Relaxed structures: Zr5Te6

In Zr5Te6, one Zr atom in 15 (site 1 of 4) was replaced by Mg, Sb or La. All runs used one cell of 33 atoms, in which the atoms and the lattice relaxed.

Mg substituting for Zr (site 1 of 4) in Zr5Te6 (P-3m1), 1 in 15, relaxed in r2SCAN:
{"group": "P-3m1", "cell": {"a": 11.998, "c": 7.012}, "sites": [["Mg", "1a", 0, 0, 0], ["Te", "6i", 0.1072, 0.2145, 0.2823], ["Te", "6i", 0.1198, 0.5599, 0.2117], ["Te", "6i", 0.2238, 0.4475, 0.7529], ["Zr", "2d", "1/3", "2/3", 0.492], ["Zr", "6g", 0, 0.3071, 0], ["Zr", "6h", 0, 0.3637, 0.5]]}

Mg substituting for Zr (site 1 of 4) in Zr5Te6 (P-3m1), 1 in 15, relaxed in PBEsol:
{"group": "P-3m1", "cell": {"a": 11.707, "c": 6.995}, "sites": [["Mg", "1a", 0, 0, 0], ["Te", "6i", 0.1061, 0.2123, 0.7086], ["Te", "6i", 0.1191, 0.5595, 0.7915], ["Te", "6i", 0.2248, 0.4497, 0.243], ["Zr", "2d", "1/3", "2/3", 0.5098], ["Zr", "6g", 0, 0.3027, 0], ["Zr", "6h", 0, 0.3614, 0.5]]}

Mg substituting for Zr (site 1 of 4) in Zr5Te6 (P-3m1), 1 in 15, relaxed in HSE06:
{"group": "P-3m1", "cell": {"a": 11.863, "c": 7.0}, "sites": [["Mg", "1a", 0, 0, 0], ["Te", "6i", 0.1066, 0.2133, 0.2867], ["Te", "6i", 0.1192, 0.5596, 0.2095], ["Te", "6i", 0.2239, 0.4478, 0.7542], ["Zr", "2d", "1/3", "2/3", 0.4916], ["Zr", "6g", 0, 0.3041, 0], ["Zr", "6h", 0, 0.3641, 0.5]]}

Mg substituting for Zr (site 1 of 4) in Zr5Te6 (P-3m1), 1 in 15, relaxed in HISS:
{"group": "P-3m1", "cell": {"a": 11.879, "c": 6.982}, "sites": [["Mg", "1a", 0, 0, 0], ["Te", "6i", 0.1069, 0.2138, 0.2854], ["Te", "6i", 0.1194, 0.5597, 0.2098], ["Te", "6i", 0.2238, 0.4475, 0.7533], ["Zr", "2d", "1/3", "2/3", 0.492], ["Zr", "6g", 0, 0.3047, 0], ["Zr", "6h", 0, 0.3646, 0.5]]}

Sb substituting for Zr (site 1 of 4) in Zr5Te6 (P-3m1), 1 in 15, relaxed in r2SCAN:
33
Lattice="-0.0092 -0.0053 7.1085 11.9746 -0.0932 -0.0149 5.9066 10.4169 -0.0149" pbc="T T T"
Zr 3.416 -0.025 0.007
Zr 8.266 -0.012 0.044
Zr 10.091 3.15 -0.005
Zr 7.782 7.149 -0.005
Zr 16.177 7.343 -0.017
Sb 6.342 9.642 -0.005
Te 13.83 5.808 1.39
Te 10.032 5.743 1.485
Te 11.84 9.225 1.557
Te 7.892 2.337 1.734
Te 3.911 2.368 1.718
Te 5.881 5.732 1.756
Te 11.911 2.194 1.97
Te 15.761 9.26 2.135
Te 8.095 9.081 2.275
Zr 9.785 3.669 3.549
Zr 13.959 3.801 3.491
Zr 8.183 6.444 3.549
Zr 15.548 6.63 3.515
Zr 11.957 6.854 3.48
Zr 7.583 0.12 3.607
Zr 4.339 0.159 3.583
Zr 5.94 3.381 3.617
Te 5.943 7.838 4.823
Te 1.954 1.289 4.962
Te 9.999 1.09 5.128
Te 9.95 8.081 5.342
Te 11.885 4.643 5.364
Te 13.849 8.105 5.379
Te 3.945 4.667 5.541
Te 7.865 4.492 5.613
Te 5.909 1.235 5.708
Zr 13.732 3.143 7.053

Sb substituting for Zr (site 1 of 4) in Zr5Te6 (P-3m1), 1 in 15, relaxed in PBEsol:
33
Lattice="-0.0075 -0.0044 7.0268 11.7413 -0.0881 -0.0122 5.7943 10.2123 -0.0122" pbc="T T T"
Zr 8.153 -0.008 0.035
Zr 9.903 3.076 -0.003
Zr 7.61 7.048 -0.003
Zr 15.857 7.182 -0.013
Sb 6.162 9.556 -0.003
Zr 9.165 10.185 -0.005
Te 9.837 5.647 1.442
Te 13.552 5.689 1.36
Te 11.621 9.039 1.492
Te 3.857 2.319 1.686
Te 7.717 2.299 1.702
Te 5.768 5.606 1.722
Te 11.668 2.118 1.995
Te 15.496 9.076 2.143
Te 7.907 8.924 2.26
Zr 11.704 6.76 3.43
Zr 4.267 0.124 3.544
Zr 9.594 3.602 3.511
Zr 13.706 3.704 3.457
Zr 8.018 6.332 3.511
Zr 15.27 6.476 3.477
Zr 7.45 0.092 3.565
Zr 5.804 3.354 3.591
Te 5.829 7.724 4.762
Te 1.903 1.228 4.879
Te 9.843 1.064 5.027
Te 11.662 4.577 5.319
Te 9.772 7.918 5.299
Te 13.574 7.93 5.336
Te 3.873 4.566 5.529
Te 7.702 4.415 5.579
Te 5.808 1.218 5.661
Zr 13.442 3.045 6.986

Sb substituting for Zr (site 1 of 4) in Zr5Te6 (P-3m1), 1 in 15, relaxed in HSE06:
33
Lattice="-0.0082 -0.0048 7.0847 11.8474 -0.0906 -0.0133 5.8452 10.3054 -0.0133" pbc="T T T"
Zr 3.383 0.016 0.014
Zr 8.229 -0.031 0.045
Zr 10.001 3.087 -0.004
Zr 7.689 7.093 -0.004
Zr 15.969 7.283 -0.021
Sb 6.253 9.579 -0.004
Te 13.676 5.743 1.375
Te 9.914 5.677 1.466
Te 11.729 9.131 1.539
Te 7.808 2.323 1.702
Te 3.873 2.359 1.727
Te 5.817 5.676 1.743
Te 11.777 2.14 1.993
Te 15.619 9.158 2.164
Te 8.011 8.988 2.264
Zr 9.684 3.626 3.538
Zr 13.775 3.774 3.49
Zr 8.098 6.374 3.538
Zr 15.378 6.541 3.509
Zr 11.808 6.762 3.471
Zr 4.313 0.152 3.568
Zr 7.511 0.157 3.587
Zr 5.907 3.355 3.606
Te 5.878 7.757 4.813
Te 1.926 1.253 4.913
Te 9.925 1.071 5.084
Te 9.844 8.001 5.334
Te 13.688 8.026 5.35
Te 11.751 4.6 5.375
Te 3.895 4.608 5.538
Te 7.794 4.453 5.611
Te 5.855 1.228 5.702
Zr 13.579 3.058 7.032

Sb substituting for Zr (site 1 of 4) in Zr5Te6 (P-3m1), 1 in 15, relaxed in HISS:
33
Lattice="-0.0053 -0.0031 7.0843 11.8602 -0.0774 -0.0084 5.8631 10.31 -0.0084" pbc="T T T"
Zr 3.397 0.08 0.025
Zr 10.02 3.09 0.001
Zr 7.708 7.094 0.001
Sb 6.292 9.547 0.001
Zr 14.1 10.251 0.045
Te 13.69 5.768 1.376
Te 9.92 5.675 1.474
Te 11.761 9.146 1.568
Te 7.833 2.335 1.686
Te 5.835 5.687 1.744
Te 3.889 2.385 1.764
Te 11.8 2.155 1.99
Te 15.646 9.173 2.183
Te 8.044 9.002 2.254
Zr 9.707 3.625 3.543
Zr 13.755 3.817 3.499
Zr 8.113 6.388 3.543
Zr 15.4 6.552 3.51
Zr 11.807 6.719 3.479
Zr 4.327 0.159 3.576
Zr 7.518 0.216 3.587
Zr 5.978 3.354 3.607
Te 5.882 7.754 4.832
Te 1.934 1.256 4.904
Te 9.935 1.077 5.097
Te 9.858 8.009 5.342
Te 13.691 8.044 5.322
Te 11.762 4.603 5.401
Te 3.9 4.607 5.519
Te 7.826 4.466 5.613
Te 5.86 1.247 5.71
Zr 13.634 3.056 7.033
Zr 15.933 7.317 7.062

La substituting for Zr (site 1 of 4) in Zr5Te6 (P-3m1), 1 in 15, relaxed in r2SCAN:
{"group": "P-3m1", "cell": {"a": 11.991, "c": 7.115}, "sites": [["La", "1a", 0, 0, 0], ["Te", "6i", 0.113, 0.226, 0.2958], ["Te", "6i", 0.1185, 0.5592, 0.2095], ["Te", "6i", 0.224, 0.4479, 0.7533], ["Zr", "2d", "1/3", "2/3", 0.4917], ["Zr", "6g", 0, 0.3029, 0], ["Zr", "6h", 0, 0.366, 0.5]]}

La substituting for Zr (site 1 of 4) in Zr5Te6 (P-3m1), 1 in 15, relaxed in PBEsol:
{"group": "P-3m1", "cell": {"a": 11.777, "c": 7.026}, "sites": [["La", "1a", 0, 0, 0], ["Te", "6i", 0.1116, 0.2232, 0.3], ["Te", "6i", 0.1191, 0.5595, 0.2056], ["Te", "6i", 0.2249, 0.4497, 0.756], ["Zr", "2d", "1/3", "2/3", 0.4895], ["Zr", "6g", 0, 0.3017, 0], ["Zr", "6h", 0, 0.3653, 0.5]]}

La substituting for Zr (site 1 of 4) in Zr5Te6 (P-3m1), 1 in 15, relaxed in HSE06:
{"group": "P-3m1", "cell": {"a": 11.877, "c": 7.079}, "sites": [["La", "1a", 0, 0, 0], ["Te", "6i", 0.1123, 0.2246, 0.7018], ["Te", "6i", 0.1182, 0.5591, 0.7922], ["Te", "6i", 0.2242, 0.4484, 0.2454], ["Zr", "2d", "1/3", "2/3", 0.5083], ["Zr", "6g", 0, 0.3013, 0], ["Zr", "6h", 0, 0.366, 0.5]]}

La substituting for Zr (site 1 of 4) in Zr5Te6 (P-3m1), 1 in 15, relaxed in HISS:
{"group": "P-3m1", "cell": {"a": 11.885, "c": 7.064}, "sites": [["La", "1a", 0, 0, 0], ["Te", "6i", 0.1126, 0.2252, 0.7018], ["Te", "6i", 0.1182, 0.5591, 0.7921], ["Te", "6i", 0.2241, 0.4481, 0.2459], ["Zr", "2d", "1/3", "2/3", 0.5078], ["Zr", "6g", 0, 0.3015, 0], ["Zr", "6h", 0, 0.3664, 0.5]]}
